Relaxed structures: ZrO2

Films of ZrO2 were cut with (100) or (101) faces. Each has the bulk's composition, and bare surfaces. The in-plane lattice was held at the bulk's, and all atoms relaxed.

The (100) surface of ZrO2 (P42/nmc), 10.8 Å film, relaxed in PBEsol (Quantum ESPRESSO):
18
Lattice="3.5849 0 0 0 5.1782 0 0 0 21.9672" pbc="T T F"
O 0 0.537 6.285
O 0 2.963 6.35
Zr 1.792 1.679 6.686
Zr 0 4.325 7.822
O 1.792 0.277 8.105
O 1.792 2.96 8.245
O 0 3.989 9.989
O 0 1.499 10.118
Zr 1.792 2.543 10.361
Zr 0 0.047 11.606
O 1.792 1.09 11.849
O 1.792 3.778 11.978
O 0 4.807 13.722
O 0 2.312 13.863
Zr 1.792 3.442 14.145
Zr 0 0.91 15.281
O 1.792 4.805 15.617
O 1.792 2.052 15.682

The (100) surface of ZrO2 (P42/nmc), 10.8 Å film, relaxed in LDA (CP2K):
18
Lattice="3.5558 0 0 0 5.1084 0 0 0 21.9672" pbc="T T F"
O 0 0.586 6.331
O 0 2.988 6.399
Zr 1.778 1.723 6.71
Zr 0 4.334 7.875
O 1.778 0.357 8.152
O 1.778 2.994 8.264
O 0 3.937 10.006
O 0 1.469 10.113
Zr 1.778 2.507 10.345
Zr 0 0.047 11.622
O 1.778 1.085 11.854
O 1.778 3.726 11.961
O 0 4.668 13.703
O 0 2.197 13.815
Zr 1.778 3.328 14.092
Zr 0 0.832 15.257
O 1.778 1.969 15.636
O 1.778 4.674 15.569

The (101) surface of ZrO2 (P42/nmc), 11.8 Å film, relaxed in PBEsol (Quantum ESPRESSO):
24
Lattice="6.298 0 0 0 3.5849 0 0 0 23.5996" pbc="T T F"
O 6.245 0 6.574
O 3.419 1.792 6.755
Zr 4.358 0 7.379
Zr 1.108 1.792 7.506
O 2.018 0 8.064
O 5.527 1.792 8.308
O 4.152 0 9.47
O 1.353 1.792 9.694
Zr 2.259 0 10.294
Zr 5.349 1.792 10.368
O 6.258 0 10.939
O 3.45 1.792 11.192
O 2.078 0 12.408
O 5.569 1.792 12.661
Zr 0.18 0 13.232
Zr 3.27 1.792 13.305
O 4.176 0 13.905
O 1.377 1.792 14.13
O 0.002 0 15.292
O 3.511 1.792 15.536
Zr 4.421 0 16.094
Zr 1.171 1.792 16.22
O 2.109 0 16.845
O 5.582 1.792 17.026

The (101) surface of ZrO2 (P42/nmc), 11.8 Å film, relaxed in LDA (CP2K):
24
Lattice="6.2241 0 0 0 3.5558 0 0 0 23.5996" pbc="T T F"
O 6.209 0 6.64
O 3.354 1.778 6.798
Zr 4.307 0 7.432
Zr 1.119 1.778 7.53
O 2.037 0 8.116
O 5.444 1.778 8.314
O 4.134 0 9.511
O 1.311 1.778 9.7
Zr 2.229 0 10.317
Zr 5.298 1.778 10.37
O 6.215 0 10.963
O 3.388 1.778 11.175
O 2.076 0 12.425
O 5.473 1.778 12.637
Zr 0.166 0 13.23
Zr 3.235 1.778 13.282
O 4.153 0 13.9
O 1.33 1.778 14.089
O 0.02 0 15.286
O 3.427 1.778 15.484
Zr 4.345 0 16.07
Zr 1.157 1.778 16.167
O 2.11 0 16.801
O 5.479 1.778 16.96
